Relaxed structures: Na4Li2MnCl8

One point defect at a time was put into Na4Li2MnCl8: Na vacancy; Li-on-Na antisite; Na-on-Li antisite. The perfect cell has 30 atoms. Its lattice was held, and the atoms relaxed.

A neutral Na vacancy in Na4Li2MnCl8 (I4/mmm), 30-atom cell, spin-polarized, relaxed in PBE:
{"group": "C2/m", "cell": {"a": 11.066, "b": 11.066, "c": 11.075, "beta": 90.0}, "sites": [["Cl", "4g", 0, 0.2517, 0], ["Cl", "4h", 0, 0.2472, 0.5], ["Cl", "4i", 0.0289, 0, 0.2503], ["Cl", "4i", 0.0296, 0.5, 0.7488], ["Cl", "4i", 0.2493, 0, 0.0338], ["Cl", "4i", 0.2497, 0, 0.4675], ["Cl", "8j", 0.2497, 0.2367, 0.2514], ["Li", "8j", 0.0024, 0.2712, 0.2747], ["Mn", "4i", 0.2487, 0, 0.2542], ["Na", "2a", 0, 0, 0], ["Na", "2b", 0, 0.5, 0], ["Na", "2c", 0, 0, 0.5], ["Na", "4e", 0.25, 0.25, 0], ["Na", "4f", 0.25, 0.25, 0.5]]}

A neutral Li-on-Na antisite in Na4Li2MnCl8 (I4/mmm), 30-atom cell, spin-polarized, relaxed in PBE:
{"group": "C2/m", "cell": {"a": 11.066, "b": 11.066, "c": 11.075, "beta": 90.0}, "sites": [["Cl", "4g", 0, 0.2511, 0], ["Cl", "4h", 0, 0.2596, 0.5], ["Cl", "4i", 0.0137, 0.5, 0.7399], ["Cl", "4i", 0.0208, 0, 0.2535], ["Cl", "4i", 0.2415, 0.5, 0.5169], ["Cl", "4i", 0.2483, 0.5, 0.9759], ["Cl", "8j", 0.2471, 0.2682, 0.7489], ["Li", "2d", 0, 0.5, 0.5], ["Li", "8j", 0.0005, 0.2586, 0.2562], ["Mn", "4i", 0.2485, 0.5, 0.7462], ["Na", "2a", 0, 0, 0], ["Na", "2b", 0, 0.5, 0], ["Na", "2c", 0, 0, 0.5], ["Na", "4e", 0.25, 0.25, 0], ["Na", "4f", 0.25, 0.25, 0.5]]}

A neutral Na-on-Li antisite in Na4Li2MnCl8 (I4/mmm), 30-atom cell, spin-polarized, relaxed in PBE:
{"group": "Pmmm", "cell": {"a": 7.825, "b": 7.825, "c": 11.075}, "sites": [["Cl", "2q", 0, 0, 0.2282], ["Cl", "2r", 0, 0.5, 0.2553], ["Cl", "2s", 0.5, 0, 0.2627], ["Cl", "2t", 0.5, 0.5, 0.2695], ["Cl", "4y", 0.2248, 0.2401, 0], ["Cl", "4z", 0.267, 0.2698, 0.5], ["Li", "1d", 0.5, 0, 0.5], ["Li", "1e", 0, 0.5, 0], ["Li", "1g", 0, 0.5, 0.5], ["Mn", "1a", 0, 0, 0], ["Mn", "1h", 0.5, 0.5, 0.5], ["Na", "8A", 0.2489, 0.2512, 0.2519], ["Na", "1b", 0.5, 0, 0]]}
